MnMo3P4 (Pmm2)

This crystal was built from WMo3P4 (Pmm2; itself made from MoP by substitution) by replacing W by Mn.

We optimised the atoms and lattice with plane-wave PBEsol in VASP, keeping the symmetry. For comparison we relaxed it with the machine-learned potential PET-OMat-S.

Computing times, on virtual CPUs of a shared server
Method | k-points | One run
PBEsol (VASP) | 11×6×6 | 4.1 min on 8 CPUs
PET-OMat-S | n/a | under 1 s on 1 CPU
One run is the wall time to compute the 8-atom cell from scratch, at fixed geometry with those k-points, plus any analysis of its bands, orbitals and charges, which differs between methods.

The density of states is a broadened average over interpolated bands, and can be 20% or more from the value at the Fermi level itself. The formation energy's elemental references include antiferromagnetic fcc Mn and orthorhombic P. The spins were started parallel, and another order may lie lower.

Property | PBEsol | PET-OMat-S
Formation energy (eV/atom) | −0.670 | −0.589
Spin moment per atom (μB) | 0.09 | n/a
Volume per atom (Å³) | 13.59 | 13.91
Bulk modulus (GPa) | n/a | 198
Density of states at E_F (states/eV per atom) | 0.50 | n/a

It has no band gap in PBEsol, and the states at the Fermi level are mainly Mo d and Mn d.

At 0 K, PET-OMat-S finds no imaginary vibration in a supercell of 16 atoms.

{"space_group": "Pmm2 (No. 25)", "abc_angstrom": [3.203, 6.196, 5.478], "angles": [90, 90, 90], "sites": [["P", "2g", 0, 0.2537, 0.6736], ["P", "2h", 0.5, 0.2637, 0.158], ["Mo", "1a", 0, 0, 0.0043], ["Mo", "1c", 0.5, 0, 0.4963], ["Mo", "1d", 0.5, 0.5, 0.5046], ["Mn", "1b", 0, 0.5, 0.9985]]}